Relaxed structures: Ti4AlSiC2

Films of Ti4AlSiC2 with (11-20) faces were cut to different thicknesses. Each has the bulk's composition, and bare surfaces. Indices refer to the conventional cell of the ordered crystal (P-6m2). The in-plane lattice was held at the bulk's, and all atoms relaxed.

The (11-20) surface of Ti4AlSiC2 (P-6m2), 4.5 Å film, relaxed in r2SCAN:
24
Lattice="13.2541 0 0 0 5.2843 0 0 0 16.0286" pbc="T T F"
C 3.435 4.416 6.544
C 9.819 4.416 6.544
Ti 2.247 0.732 6.603
Ti 11.007 0.732 6.603
Al 0 2.461 6.649
Ti 4.501 2.731 6.576
Ti 8.753 2.731 6.576
Si 6.627 1.26 6.763
Ti 4.633 0.001 8.014
Ti 8.621 0.001 8.014
C 3.389 1.739 8.014
C 9.865 1.739 8.014
Ti 2.256 3.523 8.014
Si 6.627 3.505 8.014
Ti 10.998 3.523 8.014
Al 0 5.133 8.014
Si 6.627 1.26 9.265
Ti 2.247 0.732 9.426
Ti 11.007 0.732 9.426
Al 0 2.461 9.38
Ti 4.501 2.731 9.453
Ti 8.753 2.731 9.453
C 3.435 4.416 9.485
C 9.819 4.416 9.485

The (11-20) surface of Ti4AlSiC2 (P-6m2), 4.5 Å film, relaxed in PBEsol:
24
Lattice="13.1912 0 0 0 5.2455 0 0 0 16.0286" pbc="T T F"
C 3.414 4.381 6.548
C 9.778 4.381 6.548
Ti 2.242 0.738 6.609
Ti 10.949 0.738 6.609
Ti 4.489 2.703 6.585
Ti 8.702 2.703 6.585
Al 0 2.47 6.65
Si 6.596 1.205 6.766
Ti 4.6 0.003 8.014
Ti 8.591 0.003 8.014
C 3.374 1.73 8.014
C 9.817 1.73 8.014
Ti 2.251 3.503 8.014
Si 6.596 3.483 8.014
Ti 10.94 3.503 8.014
Al 0 5.109 8.014
Si 6.596 1.205 9.262
Ti 2.242 0.738 9.42
Ti 10.949 0.738 9.42
Al 0 2.47 9.378
Ti 4.489 2.703 9.443
Ti 8.702 2.703 9.443
C 3.414 4.381 9.481
C 9.778 4.381 9.481

The (11-20) surface of Ti4AlSiC2 (P-6m2), 6.1 Å film, relaxed in r2SCAN:
32
Lattice="13.2541 0 0 0 5.2843 0 0 0 17.5429" pbc="T T F"
Ti 2.281 0.735 6.537
Ti 10.973 0.735 6.537
Ti 4.542 2.767 6.534
Ti 8.712 2.767 6.534
C 3.404 4.394 6.555
C 9.85 4.394 6.555
Al 0 2.37 6.876
Si 6.627 1.316 7.169
Si 6.627 3.652 7.763
C 3.409 1.749 7.921
C 9.845 1.749 7.921
Al 0 5.146 7.919
Ti 2.262 3.513 8.045
Ti 10.992 3.513 8.045
Ti 4.597 5.26 8.051
Ti 8.657 5.26 8.051
Ti 2.262 0.871 9.498
Ti 10.992 0.871 9.498
Ti 4.597 2.618 9.492
Ti 8.657 2.618 9.492
Al 0 2.504 9.624
C 3.409 4.391 9.622
C 9.845 4.391 9.622
Si 6.627 1.01 9.78
Si 6.627 3.958 10.374
Al 0 5.012 10.667
Ti 4.542 0.125 11.009
Ti 8.712 0.125 11.009
C 3.404 1.752 10.988
C 9.85 1.752 10.988
Ti 2.281 3.377 11.006
Ti 10.973 3.377 11.006

The (11-20) surface of Ti4AlSiC2 (P-6m2), 6.1 Å film, relaxed in PBEsol:
32
Lattice="13.1912 0 0 0 5.2455 0 0 0 17.5429" pbc="T T F"
Ti 2.271 0.739 6.545
Ti 10.92 0.739 6.545
Ti 4.517 2.735 6.55
Ti 8.674 2.735 6.55
C 3.383 4.362 6.563
C 9.808 4.362 6.563
Al 0 2.373 6.872
Si 6.596 1.277 7.164
Si 6.596 3.63 7.774
C 3.39 1.735 7.932
C 9.801 1.735 7.932
Al 0 5.115 7.917
Ti 2.253 3.489 8.053
Ti 10.938 3.489 8.053
Ti 4.564 5.221 8.058
Ti 8.627 5.221 8.058
Ti 2.253 0.866 9.49
Ti 10.938 0.866 9.49
Ti 4.564 2.598 9.484
Ti 8.627 2.598 9.484
Al 0 2.493 9.626
C 3.39 4.358 9.61
C 9.801 4.358 9.61
Si 6.596 1.007 9.769
Si 6.596 3.9 10.378
Al 0 4.996 10.67
Ti 4.517 0.113 10.993
Ti 8.674 0.113 10.993
C 3.383 1.739 10.98
C 9.808 1.739 10.98
Ti 2.271 3.362 10.997
Ti 10.92 3.362 10.997

The (11-20) surface of Ti4AlSiC2 (P-6m2), 7.6 Å film, relaxed in r2SCAN:
40
Lattice="13.2541 0 0 0 5.2843 0 0 0 19.0571" pbc="T T F"
C 3.411 4.405 6.525
C 9.843 4.405 6.525
Ti 2.271 0.741 6.582
Ti 10.983 0.741 6.582
Ti 4.596 2.764 6.557
Ti 8.658 2.764 6.557
Si 6.627 1.252 6.79
Al 0 2.406 6.895
C 3.436 1.767 7.935
C 9.818 1.767 7.935
Si 6.627 3.545 7.946
Ti 4.628 0.008 7.966
Ti 8.626 0.008 7.966
Ti 2.305 3.523 8.01
Ti 10.949 3.523 8.01
Al 0 5.153 8.067
Si 6.627 0.788 9.529
Ti 2.282 0.887 9.529
Ti 10.972 0.887 9.529
Ti 4.619 2.64 9.529
Ti 8.635 2.64 9.529
Al 0 2.651 9.529
C 3.466 4.417 9.529
C 9.788 4.417 9.529
Ti 2.305 3.523 11.047
Ti 10.949 3.523 11.047
Al 0 5.153 10.99
Ti 4.628 0.008 11.091
Ti 8.626 0.008 11.091
C 3.436 1.767 11.122
C 9.818 1.767 11.122
Si 6.627 3.545 11.111
Al 0 2.406 12.162
Si 6.627 1.252 12.268
Ti 2.271 0.741 12.475
Ti 10.983 0.741 12.475
Ti 4.596 2.764 12.5
Ti 8.658 2.764 12.5
C 3.411 4.405 12.532
C 9.843 4.405 12.532

The (11-20) surface of Ti4AlSiC2 (P-6m2), 7.6 Å film, relaxed in PBEsol:
40
Lattice="13.1912 0 0 0 5.2455 0 0 0 19.0571" pbc="T T F"
C 3.399 4.371 6.541
C 9.792 4.371 6.541
Ti 2.269 0.747 6.591
Ti 10.922 0.747 6.591
Ti 4.575 2.729 6.583
Ti 8.617 2.729 6.583
Si 6.596 1.204 6.815
Al 0 2.417 6.883
Ti 4.596 0.005 7.984
Ti 8.595 0.005 7.984
C 3.414 1.752 7.955
C 9.778 1.752 7.955
Ti 2.292 3.501 8.014
Si 6.596 3.516 7.973
Ti 10.899 3.501 8.014
Al 0 5.131 8.055
Si 6.596 0.807 9.529
Ti 2.27 0.881 9.529
Ti 10.921 0.881 9.529
Al 0 2.636 9.529
Ti 4.584 2.623 9.529
Ti 8.607 2.623 9.529
C 3.436 4.383 9.529
C 9.755 4.383 9.529
Ti 2.292 3.501 11.044
Ti 10.899 3.501 11.044
Al 0 5.131 11.002
Ti 4.596 0.005 11.073
Ti 8.595 0.005 11.073
C 3.414 1.752 11.102
C 9.778 1.752 11.102
Si 6.596 3.516 11.084
Si 6.596 1.204 12.243
Al 0 2.417 12.174
Ti 2.269 0.747 12.467
Ti 10.922 0.747 12.467
Ti 4.575 2.729 12.475
Ti 8.617 2.729 12.475
C 3.399 4.371 12.516
C 9.792 4.371 12.516
